Relaxed structures from a DFT study of Ba on Al's site in AlAs (F-43m)

They can include metastable forms and reference structures, such as a clean host or a free molecule. Learned potentials proposed many of the starting structures, and made any amorphous part.

A periodic cell (Al26As27Ba, charge -1), relaxed in r2SCAN:
54
Lattice="-8.5181 0 8.5181 0 8.5181 8.5181 -8.5181 8.5181 0" pbc="T T T"
Ba -7.907 8.323 0.629
Al -2.894 5.707 2.823
Al -0.063 2.884 2.878
As -4.331 4.28 4.221
As -7.155 7.125 4.211
As -10.024 9.918 4.212
Al -2.913 2.833 5.635
Al -0.064 5.669 5.645
Al -5.729 5.708 5.658
Al -8.584 8.528 5.651
Al -5.713 11.37 5.673
As -12.854 9.921 7.045
As -7.131 4.275 7.077
As -9.993 7.095 7.076
As -4.294 7.126 7.076
As -7.156 9.944 7.074
As -10.016 12.786 7.054
Al -5.668 2.886 8.488
Al -8.564 5.672 8.505
Al -2.905 5.67 8.488
Al -11.417 8.528 8.486
Al -5.732 8.515 8.503
Al -2.801 11.289 8.49
Al -8.59 11.372 8.477
As -9.994 4.275 9.937
As -12.858 7.122 9.912
As -7.141 7.086 9.929
As -9.992 9.944 9.912
As -4.323 9.959 9.909
As -12.772 12.788 9.883
As -7.179 12.828 9.888
As -10.239 15.423 10.116
As -15.047 10.552 10.54
Al -5.729 5.617 11.342
Al -8.567 8.515 11.339
Al -2.965 8.486 11.347
Al -5.761 11.379 11.309
Al -11.392 11.37 11.357
Al -8.653 14.138 11.395
Al -14.047 8.585 11.54
As -7.16 9.96 12.747
As -12.839 15.594 12.749
As -9.993 7.125 12.776
As -9.956 12.713 12.839
As -15.709 12.784 12.811
As -12.654 9.956 12.932
Al -5.721 8.489 14.104
Al -11.412 14.176 14.173
Al -11.245 8.566 14.342
Al -8.58 11.291 14.269
As -15.465 15.416 15.34
As -12.743 12.709 15.626
As -9.819 9.883 15.77
Al -14.186 14.133 16.929

A periodic cell (Al26As27Ba, atomic moments summing to 0.5 μB), relaxed in r2SCAN:
54
Lattice="-8.5181 0 8.5181 0 8.5181 8.5181 -8.5181 8.5181 0" pbc="T T T"
Ba -8.339 8.349 0.91
As -9.91 9.893 4.143
As -4.26 4.253 4.194
As -7.121 7.108 4.17
Al -2.824 2.809 5.579
Al -5.683 5.673 5.605
Al -8.523 8.504 5.645
Al -5.649 11.362 5.715
As -7.097 4.275 7.04
As -4.276 7.088 7.047
As -12.746 9.913 7.014
As -9.932 12.739 7.024
As -9.932 7.087 7.075
As -7.104 9.918 7.073
Al -5.613 2.868 8.368
Al -2.923 5.562 8.381
Al -8.504 5.67 8.501
Al -11.35 8.517 8.491
Al -5.684 8.488 8.497
Al -8.534 11.337 8.488
As -9.928 4.272 9.929
As -12.779 7.116 9.924
As -7.09 7.08 9.93
As -9.935 9.925 9.925
As -4.272 9.928 9.903
As -12.78 12.725 9.938
As -7.12 12.784 9.899
As -10.451 15.077 10.29
As -15.048 10.472 10.359
Al -11.334 5.704 11.347
Al -5.705 11.337 11.322
Al -8.47 2.968 11.41
Al -8.51 8.502 11.355
Al -2.974 8.462 11.384
Al -11.339 11.319 11.383
Al -14.201 14.17 11.361
Al -14.003 8.564 11.482
Al -8.572 14.008 11.451
As -9.923 7.109 12.796
As -7.104 9.931 12.771
As -12.826 15.587 12.83
As -12.654 9.934 12.925
As -9.938 12.662 12.894
As -15.601 12.823 12.864
Al -5.716 8.479 14.192
Al -17.002 14.24 14.231
Al -11.373 14.159 14.219
Al -11.23 8.537 14.317
Al -8.534 11.246 14.281
As -15.571 15.603 15.577
As -9.846 9.889 15.748
As -12.749 12.754 15.675
Al -11.303 11.313 17.01
Al -14.195 14.204 16.979

A periodic cell (Al26As27Ba, atomic moments summing to 0.5 μB), relaxed in r2SCAN:
54
Lattice="-8.5181 0 8.5181 0 8.5181 8.5181 -8.5181 8.5181 0" pbc="T T T"
Al -2.9 5.698 2.804
Al -0.13 2.892 2.874
As -4.319 4.292 4.232
As -7.127 7.138 4.223
As -10.024 9.954 4.262
Al -0.131 5.591 5.563
Al -2.937 2.848 5.67
Al -5.704 5.731 5.67
Al -8.554 8.547 5.65
As -7.119 4.294 7.071
As -9.966 7.113 7.065
As -4.255 7.137 7.078
As -12.89 9.925 7.095
As -7.118 9.955 7.067
As -10.012 12.784 7.083
Al -5.667 2.959 8.532
Al -8.54 5.697 8.495
Al -2.848 5.735 8.528
Al -11.39 8.529 8.476
Al -5.687 8.535 8.492
Al -8.549 11.37 8.47
Ba -16.188 8.198 8.665
As -9.987 4.296 9.909
As -12.855 7.128 9.882
As -7.112 7.112 9.908
As -9.965 9.948 9.897
As -4.274 9.968 9.902
As -12.73 12.822 9.917
As -7.14 12.823 9.882
As -10.045 15.59 10.001
As -15.283 10.401 10.383
Al -5.69 5.675 11.315
Al -8.539 8.522 11.318
Al -2.865 8.525 11.307
Al -11.343 11.379 11.348
Al -5.712 11.38 11.306
Al -8.595 14.212 11.35
Al -14.099 8.588 11.493
As -9.982 7.119 12.731
As -7.131 9.96 12.73
As -15.623 12.751 12.742
As -12.735 15.607 12.695
As -9.895 12.752 12.779
As -12.65 9.943 12.852
Al -5.64 8.508 14.031
Al -11.337 14.178 14.145
Al -14.178 11.336 14.169
Al -8.549 11.323 14.228
Al -11.247 8.563 14.288
As -15.193 15.057 15.025
As -12.643 12.655 15.575
As -9.791 9.877 15.69
Al -11.253 11.253 16.995
Al -14.06 14.008 16.956

A periodic cell (Al26As27Ba, charge +1), relaxed in HSE06:
54
Lattice="-8.5181 0 8.5181 0 8.5181 8.5181 -8.5181 8.5181 0" pbc="T T T"
Al -5.729 3.036 2.795
Al -2.994 0.339 2.971
Al -8.607 5.64 3.06
As -4.268 4.37 4.251
As -7.128 7.163 4.264
As -9.934 10.072 4.343
Al -5.52 0.302 5.507
Al -2.808 3.04 5.713
Al -11.301 5.593 5.732
Al -5.711 5.73 5.69
Al -8.549 8.549 5.7
Al -5.674 11.318 5.654
As -7.103 4.262 7.084
As -9.938 7.099 7.096
As -4.287 7.164 7.107
As -7.135 9.99 7.11
As -12.691 10.059 7.094
As -9.887 13.002 7.156
Al -13.993 5.651 8.431
Al -5.79 2.754 8.513
Al -8.527 5.657 8.507
Al -11.335 8.547 8.489
Al -5.725 8.55 8.524
Al -8.531 11.439 8.511
Ba -8.533 15.864 8.535
Al -3.074 5.651 8.594
As -15.721 9.84 9.834
As -9.952 4.267 9.933
As -7.116 7.099 9.918
As -12.772 7.162 9.911
As -9.924 9.984 9.906
As -4.368 10.071 9.911
As -12.877 12.635 9.931
As -7.171 12.992 9.872
As -10.606 15.361 10.596
Al -8.514 2.767 11.245
Al -5.75 5.596 11.283
Al -11.345 5.733 11.328
Al -8.507 8.546 11.316
Al -14.25 8.594 11.304
Al -11.381 11.311 11.366
As -7.109 10.053 12.676
As -15.624 12.65 12.682
As -12.76 15.458 12.742
As -9.93 7.165 12.754
As -12.788 9.891 12.771
As -9.946 12.629 12.866
Al -8.443 5.661 13.977
Al -11.322 8.593 14.235
Al -8.528 11.264 14.296
As -14.993 15.381 14.981
As -12.7 12.645 15.605
As -9.852 9.832 15.71
Al -11.262 11.282 17.015

A periodic cell (Al26As27Ba, net moment 1 μB), relaxed in HSE06:
54
Lattice="-8.5181 0 8.5181 0 8.5181 8.5181 -8.5181 8.5181 0" pbc="T T T"
Al -5.708 2.952 2.811
Al -2.928 0.183 2.909
Al -8.577 5.605 3.003
As -4.269 4.336 4.247
As -7.127 7.147 4.243
As -9.934 10.035 4.284
Al -5.607 0.182 5.593
Al -2.828 2.958 5.688
Al -11.359 5.686 5.679
Al -5.704 5.727 5.677
Al -8.546 8.552 5.676
Al -8.548 2.792 5.76
As -7.107 4.286 7.085
As -9.945 7.122 7.09
As -4.272 7.145 7.102
As -12.748 10.036 7.101
As -7.12 9.974 7.098
As -9.912 12.913 7.125
Al -11.28 2.797 8.487
Al -5.766 2.809 8.529
Al -14.038 5.612 8.459
Al -8.527 5.691 8.509
Al -11.359 8.552 8.491
Al -5.699 8.55 8.524
Al -8.53 11.406 8.507
Ba -8.505 16.041 8.541
Al -3.013 5.621 8.553
As -9.95 4.286 9.929
As -12.791 7.147 9.91
As -7.107 7.119 9.928
As -15.669 9.919 9.882
As -9.938 9.973 9.918
As -4.307 10.031 9.914
As -12.875 12.696 9.945
As -7.143 12.907 9.893
As -10.512 15.232 10.494
Al -8.504 2.81 11.269
Al -11.357 5.729 11.333
Al -5.694 5.688 11.344
Al -8.511 8.55 11.338
Al -14.234 8.598 11.319
Al -11.379 11.348 11.361
As -7.121 10.028 12.731
As -15.612 12.7 12.682
As -9.934 7.148 12.765
As -12.784 9.921 12.772
As -12.784 15.648 12.771
As -9.964 12.683 12.868
Al -8.482 5.627 14.028
Al -11.334 8.591 14.222
Al -14.196 11.35 14.175
As -15.076 15.25 15.057
As -12.692 12.687 15.59
As -9.891 9.891 15.667

A periodic cell (Al26As27Ba, charge -1), relaxed in HSE06:
54
Lattice="-8.5181 0 8.5181 0 8.5181 8.5181 -8.5181 8.5181 0" pbc="T T T"
Al -5.681 2.905 2.823
Al -2.86 0.096 2.861
Al -8.551 5.588 2.971
As -4.256 4.324 4.246
As -7.11 7.147 4.229
As -9.915 10.019 4.248
Al -5.66 0.106 5.659
Al -2.829 2.908 5.672
Al -5.69 5.73 5.672
Al -8.528 8.559 5.666
Al -8.54 2.805 5.757
As -7.1 4.301 7.088
As -9.94 7.135 7.086
As -4.25 7.142 7.093
As -12.769 10.02 7.102
As -7.093 9.975 7.089
As -9.915 12.857 7.095
Al -11.286 2.828 8.477
Al -5.737 2.837 8.53
Al -14.076 5.627 8.462
Al -2.961 5.61 8.529
Al -8.512 5.718 8.514
Al -11.359 8.562 8.497
Al -5.671 8.555 8.523
Al -8.517 11.396 8.507
Ba -8.547 16.252 8.695
As -9.935 4.301 9.927
As -12.791 7.149 9.916
As -7.082 7.131 9.943
As -15.604 10.005 9.944
As -9.934 9.976 9.931
As -4.257 10.013 9.915
As -12.863 12.724 9.93
As -7.105 12.857 9.908
As -10.539 15.067 10.527
Al -8.479 2.858 11.301
Al -11.348 5.735 11.333
Al -14.203 8.616 11.336
Al -8.502 8.556 11.354
Al -11.366 11.389 11.36
Al -14.149 14.252 11.381
As -15.6 12.756 12.696
As -9.932 7.146 12.773
As -12.766 9.953 12.78
As -7.108 10.014 12.765
As -12.778 15.761 12.794
As -9.938 12.703 12.881
Al -8.482 5.642 14.077
Al -11.327 8.604 14.216
Al -14.184 11.392 14.179
Al -11.374 14.247 14.162
As -15.198 15.259 15.183
As -9.909 9.934 15.65
As -12.684 12.734 15.599

A periodic cell (Al26As27Ba, charge +1), relaxed in DD-RSH-CAM:
54
Lattice="-8.5181 0 8.5181 0 8.5181 8.5181 -8.5181 8.5181 0" pbc="T T T"
Al -5.73 3.037 2.794
Al -2.997 0.341 2.974
Al -8.607 5.641 3.057
As -4.268 4.37 4.251
As -7.128 7.165 4.263
As -9.933 10.073 4.345
Al -5.517 0.304 5.505
Al -2.807 3.042 5.714
Al -11.303 5.594 5.731
Al -5.711 5.731 5.69
Al -8.549 8.549 5.701
Al -5.674 11.318 5.653
As -7.103 4.263 7.084
As -9.939 7.099 7.096
As -4.286 7.165 7.106
As -7.134 9.99 7.11
As -12.689 10.06 7.095
As -9.886 13.003 7.157
Al -13.996 5.652 8.432
Al -11.262 2.762 8.498
Al -5.79 2.753 8.512
Al -8.527 5.658 8.507
Al -11.334 8.546 8.49
Al -5.725 8.549 8.524
Al -8.531 11.439 8.51
Ba -8.533 15.852 8.535
Al -3.071 5.652 8.593
As -15.727 9.836 9.828
As -9.952 4.268 9.933
As -7.116 7.099 9.918
As -12.773 7.163 9.911
As -9.924 9.984 9.907
As -4.369 10.072 9.91
As -12.877 12.635 9.93
As -7.172 12.992 9.871
As -10.608 15.361 10.599
Al -8.515 2.766 11.245
Al -5.749 5.597 11.284
Al -11.345 5.734 11.328
Al -8.507 8.546 11.316
Al -14.252 8.594 11.301
Al -11.381 11.312 11.366
As -7.11 10.054 12.674
As -15.625 12.65 12.682
As -12.76 15.46 12.742
As -9.93 7.166 12.754
As -12.788 9.89 12.771
As -9.945 12.629 12.866
Al -8.444 5.662 13.979
Al -11.32 8.594 14.237
Al -8.527 11.262 14.297
As -14.99 15.381 14.978
As -12.7 12.645 15.606
As -9.846 9.828 15.716

A periodic cell (Al26As27Ba, net moment 1 μB), relaxed in DD-RSH-CAM:
54
Lattice="-8.5181 0 8.5181 0 8.5181 8.5181 -8.5181 8.5181 0" pbc="T T T"
Al -5.707 2.953 2.811
Al -2.923 0.195 2.904
Al -8.573 5.61 3.002
As -4.27 4.341 4.248
As -7.122 7.152 4.243
As -9.929 10.038 4.288
Al -5.61 0.195 5.596
Al -2.828 2.96 5.688
Al -5.706 5.728 5.68
Al -8.545 8.55 5.678
Al -8.55 2.786 5.765
As -7.109 4.283 7.086
As -9.948 7.117 7.089
As -4.271 7.15 7.096
As -12.744 10.039 7.106
As -7.115 9.976 7.093
As -9.911 12.915 7.126
Al -11.275 2.791 8.486
Al -5.772 2.803 8.53
Al -14.038 5.615 8.463
Al -3.017 5.622 8.55
Al -8.527 5.689 8.509
Al -5.7 8.548 8.522
Al -11.357 8.55 8.493
Al -8.53 11.401 8.507
Ba -8.504 16.038 8.551
As -9.949 4.284 9.927
As -7.106 7.115 9.931
As -12.792 7.151 9.915
As -15.692 9.904 9.86
As -9.942 9.976 9.923
As -4.311 10.034 9.908
As -12.877 12.693 9.943
As -7.144 12.906 9.892
As -10.519 15.228 10.5
Al -8.505 2.803 11.263
Al -11.355 5.728 11.332
Al -5.688 5.688 11.349
Al -8.513 8.548 11.337
Al -14.243 8.606 11.31
Al -11.383 11.351 11.366
As -7.126 10.032 12.727
As -15.613 12.696 12.679
As -9.94 7.152 12.767
As -12.785 9.915 12.771
As -12.782 15.66 12.771
As -9.959 12.683 12.867
Al -8.486 5.626 14.022
Al -11.326 8.602 14.23
Al -14.191 11.352 14.171
Al -11.363 14.202 14.192
As -15.068 15.242 15.045
As -12.691 12.687 15.595
As -9.869 9.876 15.691

A periodic cell (Al26As27Ba, charge -1), relaxed in DD-RSH-CAM:
54
Lattice="-8.5181 0 8.5181 0 8.5181 8.5181 -8.5181 8.5181 0" pbc="T T T"
Al -5.682 2.907 2.822
Al -2.858 0.103 2.859
Al -8.549 5.588 2.971
As -4.256 4.324 4.246
As -7.109 7.15 4.227
As -9.912 10.022 4.249
Al -5.661 0.114 5.66
Al -2.828 2.91 5.672
Al -5.689 5.731 5.67
Al -8.528 8.558 5.666
Al -8.54 2.804 5.759
As -7.099 4.303 7.086
As -9.94 7.134 7.086
As -4.249 7.144 7.091
As -12.767 10.022 7.104
As -7.093 9.974 7.089
As -9.913 12.858 7.095
Al -11.284 2.827 8.477
Al -5.739 2.837 8.528
Al -14.075 5.627 8.464
Al -2.96 5.61 8.526
Al -8.512 5.717 8.514
Al -11.359 8.56 8.497
Al -5.671 8.554 8.523
Al -8.517 11.394 8.507
Ba -8.548 16.228 8.701
As -9.936 4.301 9.928
As -7.081 7.129 9.943
As -12.792 7.151 9.917
As -15.613 9.999 9.935
As -9.934 9.975 9.931
As -4.259 10.015 9.912
As -12.864 12.725 9.929
As -7.107 12.859 9.906
As -10.553 15.057 10.54
Al -8.479 2.857 11.299
Al -11.35 5.735 11.334
Al -14.204 8.619 11.335
Al -8.502 8.555 11.353
Al -11.364 11.391 11.359
Al -14.146 14.254 11.383
As -15.6 12.758 12.694
As -9.934 7.148 12.774
As -12.766 9.956 12.78
As -7.111 10.016 12.762
As -12.778 15.768 12.794
As -9.938 12.703 12.883
Al -8.484 5.642 14.076
Al -11.325 8.607 14.218
Al -14.185 11.394 14.18
Al -11.375 14.249 14.159
As -15.192 15.256 15.176
As -12.682 12.735 15.598
As -9.898 9.926 15.66
